PtSi5C5Sn (P3m1)

This crystal was built from GeSi5C5Sn (P3m1; itself made from SiC by substitution) by replacing Ge by Pt.

The geometry is from PBEsol (VASP, 520 eV cutoff) under symmetry constraints. Values from the machine-learned potential SevenNet-l3i5 follow a separate relaxation.

Computing times, on virtual CPUs of a shared server
Method | k-points | One run
PBEsol (VASP) | 11×11×2 | 2 min on 1 CPU
SevenNet-l3i5 | n/a | under 1 s on 1 CPU
One run is the wall time to compute the 12-atom cell from scratch, at fixed geometry with those k-points, plus any analysis of its bands, orbitals and charges, which differs between methods.

Spin-orbit coupling is left out of the properties listed below, though the crystal holds Pt. The formation energy's elemental references include diamond-cubic C.

Method | Band gap (eV) | Formation energy (eV/atom) | Volume per atom (Å³) | Bulk modulus (GPa)
PBEsol | 0.13 | 0.008 | 12.30 | n/a
SevenNet-l3i5 | n/a | 0.009 | 12.64 | 180

At 0 K, SevenNet-l3i5 finds it unstable, with imaginary vibration in a supercell of 48 atoms (down to 47i cm⁻¹).

The crystal is trigonal (P3m1). Its primitive cell in extended XYZ format, in Å:
12
Lattice="3.1637 0 0 -1.5819 2.7399 0 0 0 17.0327" pbc="T T T"
C 0 0 14.736
C 0 0 6.602
C 0 1.827 11.599
C 1.582 0.913 4.099
C 1.582 0.913 9.12
Si 1.582 0.913 5.977
Si 1.582 0.913 10.997
Si 0 1.827 3.453
Si 0 0 8.485
Si 0 0 16.553
Pt 0 1.827 0.986
Sn 0 1.827 13.782

Sn has 4 C at 2.06 to 2.18 Å.